Crystal record: GdCu3S3 (R-3)

The starting structure is Materials Project mp-1226384.

Method
VASP relaxed the atoms and the lattice in PBE+U, with PBE PAW potentials (S, Cu, Gd), a 520 eV cutoff, Gaussian smearing of 0.05 eV, U = 6 eV on Gd f and 4×4×4 k-points along the computed cell's own vectors. The spins are collinear and spin–orbit coupling is left out, so no moment has an orbital part. An atom's moment is the part within a sphere round it, so the atoms' moments needn't add up to the cell's. In a test, a search of spin orders like the one below ended with antiparallel spins for three in four known antiferromagnets, and with parallel ones for seven in eight ferromagnets.

Computing times, on virtual CPUs of a shared Intel Xeon server
Method | k-points | Work | Runs | Total CPU time
PBE+U (VASP) | 4×4×4 | 1 cell of 14 atoms, relaxed | 5 | 17 h
A total includes any relaxation, mostly from another method's geometry, and further runs for band edges, spin states, other properties or references, whose cells and meshes can differ.

The PBE+U formation energy is against the pure elements, each relaxed by the same method. It includes the fitted corrections of Wang et al. (2021) that the Materials Project uses: −0.503 eV for each S. In a test on known compounds, such values lay typically 0.05 eV per atom from measured enthalpies, and over 0.18 in one case of ten. It doesn't show whether the crystal is stable against other compounds.

Results
Property | Method and value
Net spin moment of the 14-atom cell | PBE+U gives 14.00 μB
Formation energy | PBE+U gives −1.059 eV/atom
Volume | PBE+U gives 18.10 Å³ per atom

In PBE+U the state given has parallel spins, and a gap at the computed k-points. Its spins started with sizes of 1 μB on Cu and 7 μB on Gd. The crystal was first relaxed from a start with parallel spins, and two other patterns of signs were then tried at that geometry. The first state is the one given. The nearest other had antiparallel spins that cancel, and lay within 1 meV per atom of Gd of it, above or below. So small a difference leaves the true order open. The relaxation kept the symmetry of the atoms and their starting spins. Any distortions of under 0.02 Å were then averaged out.

Structure
The crystal is trigonal (R-3). Its 14-atom cell in POSCAR format:
GdCu3S3
1.0
3.3681 1.9446 6.4466
-3.3681 1.9446 6.4466
0 -3.8891 6.4466
S Cu Gd
6 6 2
Direct
0.7537 0.4172 0.0841
0.4172 0.0841 0.7537
0.0841 0.7537 0.4172
0.9159 0.2463 0.5828
0.5828 0.9159 0.2463
0.2463 0.5828 0.9159
0.2176 0.8768 0.536
0.536 0.2176 0.8768
0.8768 0.536 0.2176
0.1232 0.464 0.7824
0.464 0.7824 0.1232
0.7824 0.1232 0.464
0.3336 0.3336 0.3336
0.6664 0.6664 0.6664

Spin moments in μB, in the same order of atoms:
PBE+U: −0.02 −0.02 −0.02 −0.02 −0.02 −0.02 −0.01 −0.01 −0.01 −0.01 −0.01 −0.01 6.86 6.86